Relaxed structures: KTlI2

In KTlI2, a fraction x of the Tl atoms was replaced by In. Every composition used one cell of 12 atoms with 3 of these sites, and the atoms and the lattice relaxed.

KTlI2 (R3m), relaxed in HSE06 (our DFT code):
{"group": "R3m", "cell": {"a": 4.926, "c": 26.087}, "sites": [["I", "3a", 0, 0, 0.583], ["I", "3a", 0, 0, 0.7519], ["K", "3a", 0, 0, 0], ["Tl", "3a", 0, 0, 0.1679]]}

KTlI2 (R3m), relaxed in BEEF-vdW (VASP):
{"group": "R3m", "cell": {"a": 4.996, "c": 26.696}, "sites": [["I", "3a", 0, 0, 0.5839], ["I", "3a", 0, 0, 0.751], ["K", "3a", 0, 0, 0.0001], ["Tl", "3a", 0, 0, 0.168]]}

KTlI2 (R3m), relaxed in WC (SIESTA):
{"group": "R3m", "cell": {"a": 4.77, "c": 25.262}, "sites": [["I", "3a", 0, 0, 0.2479], ["I", "3a", 0, 0, 0.4173], ["K", "3a", 0, 0, 0.9999], ["Tl", "3a", 0, 0, 0.8321]]}

K3Tl2InI6 (Cm), relaxed in PBEsol (our DFT code):
{"group": "Cm", "cell": {"a": 8.304, "b": 14.382, "c": 8.913, "beta": 108.09}, "sites": [["I", "2a", 0.0871, 0, 0.2586], ["I", "2a", 0.4133, 0.5, 0.7459], ["I", "4b", 0.0858, 0.3339, 0.2587], ["I", "4b", 0.4163, 0.1657, 0.746], ["In", "2a", 0.001, 0.5, 0.5033], ["K", "2a", 0.333, 0, 0.0003], ["K", "4b", 0.3337, 0.3331, 0.0006], ["Tl", "4b", 0.0013, 0.1667, 0.5038]]}

K3Tl2InI6 (Cm), relaxed in r2SCAN (our DFT code):
{"group": "Cm", "cell": {"a": 8.433, "b": 14.607, "c": 9.116, "beta": 107.96}, "sites": [["I", "2a", 0.0861, 0, 0.2561], ["I", "2a", 0.4144, 0.5, 0.7484], ["I", "4b", 0.085, 0.3338, 0.2562], ["I", "4b", 0.417, 0.1658, 0.7484], ["In", "2a", 0.0011, 0.5, 0.5034], ["K", "2a", 0.3332, 0, 0.0006], ["K", "4b", 0.3337, 0.3332, 0.0006], ["Tl", "4b", 0.0012, 0.1667, 0.5036]]}

K3Tl2InI6 (Cm), relaxed in BEEF-vdW (VASP):
{"group": "Cm", "cell": {"a": 8.643, "b": 14.972, "c": 9.336, "beta": 107.97}, "sites": [["I", "2a", 0.0809, 0.5, 0.7466], ["I", "2a", 0.2514, 0.5, 0.2489], ["I", "4b", 0.0828, 0.166, 0.7466], ["I", "4b", 0.2487, 0.1659, 0.2489], ["In", "2a", 0.1657, 0, 0.496], ["K", "2a", 0.3335, 0, 0.9999], ["K", "4b", 0.3329, 0.3332, 0.9995], ["Tl", "4b", 0.1656, "1/3", 0.4963]]}

K3Tl2InI6 (Cm), relaxed in WC (SIESTA):
{"group": "Cm", "cell": {"a": 8.255, "b": 14.298, "c": 8.852, "beta": 108.11}, "sites": [["I", "2a", 0.0804, 0.5, 0.7432], ["I", "2a", 0.2526, 0.5, 0.2525], ["I", "4b", 0.0814, 0.1662, 0.7431], ["I", "4b", 0.2499, 0.1659, 0.2524], ["In", "2a", 0.1657, 0, 0.4966], ["K", "2a", 0.3337, 0, 0.9998], ["K", "4b", 0.3329, 0.3331, 0.9994], ["Tl", "4b", 0.1653, 0.3333, 0.496]]}

K3TlIn2I6 (Cm), relaxed in PBEsol (our DFT code):
{"group": "Cm", "cell": {"a": 8.297, "b": 14.371, "c": 8.897, "beta": 108.11}, "sites": [["I", "2a", 0.2478, 0, 0.7407], ["I", "2a", 0.4162, 0, 0.2547], ["I", "4b", 0.2464, 0.3328, 0.7407], ["I", "4b", 0.4193, 0.3324, 0.2548], ["In", "4b", 0.3322, 0.1667, 0.4966], ["K", "2a", 0.4993, 0.5, 0.9992], ["K", "4b", 0.0001, 0.3335, 0.9995], ["Tl", "2a", 0.332, 0.5, 0.4961]]}

K3TlIn2I6 (Cm), relaxed in r2SCAN (our DFT code):
{"group": "Cm", "cell": {"a": 8.425, "b": 14.593, "c": 9.103, "beta": 107.97}, "sites": [["I", "2a", 0.2486, 0, 0.7433], ["I", "2a", 0.4157, 0, 0.2522], ["I", "4b", 0.2474, 0.3329, 0.7433], ["I", "4b", 0.4183, 0.3325, 0.2522], ["In", "4b", 0.3322, 0.1667, 0.4965], ["K", "2a", 0.4994, 0.5, 0.9993], ["K", "4b", 0.4999, 0.1665, 0.9993], ["Tl", "2a", 0.3321, 0.5, 0.4963]]}

K3TlIn2I6 (Cm), relaxed in WC (SIESTA):
{"group": "Cm", "cell": {"a": 8.247, "b": 14.285, "c": 8.841, "beta": 108.11}, "sites": [["I", "2a", 0.0841, 0.5, 0.747], ["I", "2a", 0.2518, 0.5, 0.2573], ["I", "4b", 0.0815, 0.1674, 0.747], ["I", "4b", 0.2528, 0.1671, 0.2573], ["In", "4b", 0.1677, 0.3333, 0.5036], ["K", "2a", 0.0007, 0, 0.0009], ["K", "4b", 0.5, 0.1665, 0.0005], ["Tl", "2a", 0.1681, 0, 0.5041]]}

KInI2 (R3m), relaxed in HSE06 (our DFT code):
{"group": "R3m", "cell": {"a": 4.912, "c": 25.957}, "sites": [["I", "3a", 0, 0, 0.2475], ["I", "3a", 0, 0, 0.4176], ["In", "3a", 0, 0, 0.8321], ["K", "3a", 0, 0, 0.9999]]}

KInI2 (R3m), relaxed in PBEsol (our DFT code):
{"group": "R3m", "cell": {"a": 4.787, "c": 25.318}, "sites": [["I", "3a", 0, 0, 0.5815], ["I", "3a", 0, 0, 0.7533], ["In", "3a", 0, 0, 0.1679], ["K", "3a", 0, 0, 0.0002]]}

KInI2 (R3m), relaxed in r2SCAN (our DFT code):
{"group": "R3m", "cell": {"a": 4.86, "c": 25.936}, "sites": [["I", "3a", 0, 0, 0.5824], ["I", "3a", 0, 0, 0.7524], ["In", "3a", 0, 0, 0.1678], ["K", "3a", 0, 0, 0.0003]]}

KInI2 (started in R3m), relaxed in BEEF-vdW (VASP):
{"group": "Cm", "cell": {"a": 8.622, "b": 4.978, "c": 9.298, "beta": 108.0}, "sites": [["I", "2a", 0.2483, 0, 0.7452], ["I", "2a", 0.4167, 0, 0.2504], ["In", "2a", 0.3323, 0.5, 0.4961], ["K", "2a", 0.4997, 0.5, 0.9995]]}

KInI2 (started in R3m), relaxed in WC (SIESTA):
{"group": "Cm", "cell": {"a": 8.242, "b": 4.759, "c": 8.83, "beta": 108.13}, "sites": [["I", "2a", 0.2473, 0, 0.7422], ["I", "2a", 0.4178, 0, 0.2536], ["In", "2a", 0.3323, 0.5, 0.4962], ["K", "2a", 0.4997, 0.5, 0.9993]]}
